Crystal record: AgGaOSe (Pm)

AgGaOSe was modelled from AgGaSSe (Pm; itself made from SnS by substitution) by replacing S by O.

The geometry is from PBEsol (VASP, 520 eV cutoff) under symmetry constraints.

Computing times, on virtual CPUs of a shared server
Method | k-points | One run
PBEsol (VASP) | 11×11×4 | 2.6 min on 6 CPUs
One run is the wall time to compute the 8-atom cell from scratch, at fixed geometry with those k-points, plus any analysis of its bands, orbitals and charges, which differs between methods.

An atom moved by 1.8 Å as the cell relaxed, so its bonds may not be those that it was built with. The cell's proportions changed by 26% as it relaxed. A machine-learned potential finds that this structure, once disturbed, distorts and gains at least 10 meV per atom. The density of states is a broadened average over interpolated bands, and can be 20% or more from the value at the Fermi level itself.

The crystal is monoclinic (Pm). Its primitive cell in POSCAR format:
AgGaOSe
1.0
0.1783 4.3716 0
0 0 -3.488
-9.6176 -0.5138 0
O Ga Se Ag
2 2 2 2
Direct
0.8008 0 0.6671
0.4296 0.5 0.8259
0.4969 0 0.5214
0.6245 0 0.8419
0.3324 0.5 0.3667
0.8535 0 0.0756
0.1217 0.5 0.6233
0.3406 0.5 0.0782

Property | PBEsol
Formation energy (eV/atom) | −0.632
Volume per atom (Å³) | 18.29
Density of states at E_F (states/eV per atom) | 0.19

It has no band gap in PBEsol, and the states at the Fermi level are mainly Se p and Ag d. Local-orbital PBE in the program CP2K disagrees on the volume per atom, giving 19.85 Å³. The machine-learned potential SevenNet-0 has no result, as it relaxes the crystal to another structure.